TlTaO4 (Cmc21)

The starting structure is that of LaTaO4 (Cmc2_1), with La replaced by Tl.

PBE: plane-wave DFT (GPAW), gave the structure
HSE06@PBE: hybrid DFT (GPAW), at the PBE geometry
MACE-MPA-0: machine-learned potential, relaxed for itself
PBEsol: plane-wave DFT (VASP), at the PBE geometry

Computing times, on virtual CPUs of a shared server
Method | k-points | One run
PBE (GPAW) | 7×7×4 | 4.4 min on 8 CPUs
PBEsol (VASP) | 7×7×4 | not given
HSE06@PBE (GPAW) | 4×4×3 | 11 min on 6 CPUs
MACE-MPA-0 | n/a | under 1 s on 1 CPU
One run is the wall time to compute the 12-atom cell from scratch, at fixed geometry with those k-points, plus any analysis of its bands, orbitals and charges, which differs between methods.

A machine-learned potential finds that this structure, once disturbed, distorts and gains at least 14 meV per atom. Spin-orbit coupling is left out of the properties listed below, though the crystal holds Tl. In PBEsol, the valence edge lies off the points of symmetry and was only roughly located, which at times puts the hole mass 10% or more off.

data_TlTaO4
_symmetry_space_group_name_H-M 'Cmc21'
_symmetry_Int_Tables_number 36
_cell_length_a 3.754
_cell_length_b 16.409
_cell_length_c 5.575
_cell_angle_alpha 90
_cell_angle_beta 90
_cell_angle_gamma 90
loop_
_atom_site_label
_atom_site_fract_x
_atom_site_fract_y
_atom_site_fract_z
O1 0 0.1007 0.7559
O2 0 0.4921 0.4948
O3 0 0.3096 0.4638
O4 0 0.6682 0.4514
Ta1 0 0.4194 0.2058
Tl1 0 0.2033 0.1949

Ta has 6 O at 1.87 to 2.31 Å; Tl has 7 O at 2.29 to 2.97 Å.

At 0 K, MACE-MPA-0 finds it unstable against strain.

Property | Method and value
Band gap (eV) | PBE gives 0.86, HSE06@PBE gives 1.88, PBEsol gives 0.79
Formation energy (eV/atom) | PBE gives −1.884, MACE-MPA-0 gives −2.068
Volume per atom (Å³) | PBE gives 14.31, MACE-MPA-0 gives 14.52
Harmonic-mean electron mass (m_e) | PBE gives 0.374, PBEsol gives 0.364
Harmonic-mean hole mass (m_e) | PBEsol gives 3.63

In PBE the gap is indirect; the valence edge is mainly O p; the conduction edge is mainly Tl s and O p.